Relaxed structures: W3Mo5N8

Biaxial strain was applied to W3Mo5N8 in the (0001) plane. Positive strain is tensile. The atoms and the rest of the lattice relaxed, so that the only stress is the imposed one.

W3Mo5N8 (P3m1), +1% biaxial strain in the (0001) plane, relaxed in PBE (Quantum ESPRESSO):
{"group": "P3m1", "cell": {"a": 5.803, "c": 5.659}, "sites": [["Mo", "1a", 0, 0, 0.4865], ["Mo", "1a", 0, 0, 0.9866], ["Mo", "3d", 0.5131, 0.0261, 0.4922], ["N", "1b", "1/3", "2/3", 0.718], ["N", "1c", "2/3", "1/3", 0.2162], ["N", "3d", 0.1663, 0.3326, 0.2476], ["N", "3d", 0.3371, 0.1685, 0.7505], ["W", "3d", 0.0248, 0.5124, 0.9919]]}

W3Mo5N8 (P3m1), +2% biaxial strain in the (0001) plane, relaxed in PBE (Quantum ESPRESSO):
{"group": "P3m1", "cell": {"a": 5.861, "c": 5.624}, "sites": [["Mo", "1a", 0, 0, 0.487], ["Mo", "1a", 0, 0, 0.9868], ["Mo", "3d", 0.5144, 0.0288, 0.4921], ["N", "1b", "1/3", "2/3", 0.7169], ["N", "1c", "2/3", "1/3", 0.2147], ["N", "3d", 0.1661, 0.3322, 0.2477], ["N", "3d", 0.337, 0.1685, 0.7512], ["W", "3d", 0.0276, 0.5138, 0.992]]}

W3Mo5N8 (P3m1), +3% biaxial strain in the (0001) plane, relaxed in PBE (Quantum ESPRESSO):
{"group": "P3m1", "cell": {"a": 5.918, "c": 5.587}, "sites": [["Mo", "1a", 0, 0, 0.4874], ["Mo", "1a", 0, 0, 0.987], ["Mo", "3d", 0.5157, 0.0314, 0.492], ["N", "1b", "1/3", "2/3", 0.7158], ["N", "1c", "2/3", "1/3", 0.2134], ["N", "3d", 0.1659, 0.3317, 0.2477], ["N", "3d", 0.3369, 0.1685, 0.7518], ["W", "3d", 0.0303, 0.5152, 0.992]]}

W3Mo5N8 (P3m1), +3% biaxial strain in the (0001) plane, other dimensions held, relaxed in PBE (Quantum ESPRESSO):
{"group": "P3m1", "cell": {"a": 5.918, "c": 5.693}, "sites": [["Mo", "1a", 0, 0, 0.4845], ["Mo", "1a", 0, 0, 0.9846], ["Mo", "3d", 0.5154, 0.0308, 0.493], ["N", "1b", "1/3", "2/3", 0.7185], ["N", "1c", "2/3", "1/3", 0.2155], ["N", "3d", 0.166, 0.3321, 0.2466], ["N", "3d", 0.3374, 0.1687, 0.7513], ["W", "3d", 0.0295, 0.5148, 0.9928]]}
